Relaxed structures: Gd4RhIn

One point defect at a time was put into Gd4RhIn: Rh vacancy; Gd interstitial. The perfect cell has 24 atoms. Its lattice was held, and the atoms relaxed.

A neutral Rh vacancy in Gd4RhIn (F-43m), 24-atom cell, spin-polarized, relaxed in PBEsol:
{"group": "R3m", "cell": {"a": 9.589, "c": 23.487}, "sites": [["Gd", "3a", 0, 0, 0.9021], ["Gd", "9b", 0.0777, 0.5389, 0.9791], ["Gd", "9b", 0.0809, 0.5405, 0.2294], ["Gd", "9b", 0.2003, 0.4007, 0.7007], ["Gd", "9b", 0.2048, 0.4096, 0.8526], ["Gd", "9b", 0.2127, 0.4254, 0.1024], ["In", "3a", 0, 0, 0.6681], ["In", "9b", 0.2175, 0.1088, 0.7777], ["Rh", "9b", 0.0455, 0.5227, 0.6319]]}

A neutral Rh vacancy in Gd4RhIn (F-43m), 24-atom cell, spin-polarized, relaxed in r2SCAN:
{"group": "R3m", "cell": {"a": 9.733, "c": 23.84}, "sites": [["Gd", "3a", 0, 0, 0.9026], ["Gd", "9b", 0.0763, 0.5381, 0.9795], ["Gd", "9b", 0.0829, 0.5414, 0.2293], ["Gd", "9b", 0.2009, 0.4017, 0.7001], ["Gd", "9b", 0.2041, 0.4083, 0.8516], ["Gd", "9b", 0.2121, 0.4243, 0.1035], ["In", "3a", 0, 0, 0.6687], ["In", "9b", 0.2159, 0.108, 0.7775], ["Rh", "9b", 0.0418, 0.5209, 0.632]]}

A neutral Gd interstitial in Gd4RhIn (F-43m), 24-atom cell, spin-polarized, relaxed in PBEsol (doubtful: the result may have an error that comes from the set-up or the analysis):
{"group": "R3m", "cell": {"a": 9.589, "c": 23.487}, "sites": [["Gd", "3a", 0, 0, 0.1203], ["Gd", "3a", 0, 0, 0.6963], ["Gd", "9b", 0.0737, 0.5368, 0.6598], ["Gd", "9b", 0.0764, 0.5382, 0.5048], ["Gd", "9b", 0.0803, 0.5401, 0.2568], ["Gd", "9b", 0.1724, 0.3448, 0.3847], ["Gd", "9b", 0.2077, 0.4154, 0.136], ["In", "3a", 0, 0, 0.3542], ["In", "9b", 0.108, 0.2161, 0.248], ["Rh", "3a", 0, 0, 0.9161], ["Rh", "9b", 0.1807, 0.3615, 0.725]]}

A neutral Gd interstitial in Gd4RhIn (F-43m), 24-atom cell, spin-polarized, relaxed in r2SCAN (doubtful: the result may have an error that comes from the set-up or the analysis):
{"group": "R3m", "cell": {"a": 9.733, "c": 23.84}, "sites": [["Gd", "3a", 0, 0, 0.1217], ["Gd", "3a", 0, 0, 0.6954], ["Gd", "9b", 0.0745, 0.5372, 0.6604], ["Gd", "9b", 0.0751, 0.5376, 0.5057], ["Gd", "9b", 0.0775, 0.5388, 0.2548], ["Gd", "9b", 0.1723, 0.3446, 0.3845], ["Gd", "9b", 0.2091, 0.4182, 0.1347], ["In", "3a", 0, 0, 0.3546], ["In", "9b", 0.1085, 0.217, 0.2483], ["Rh", "3a", 0, 0, 0.9164], ["Rh", "9b", 0.1812, 0.3624, 0.7262]]}
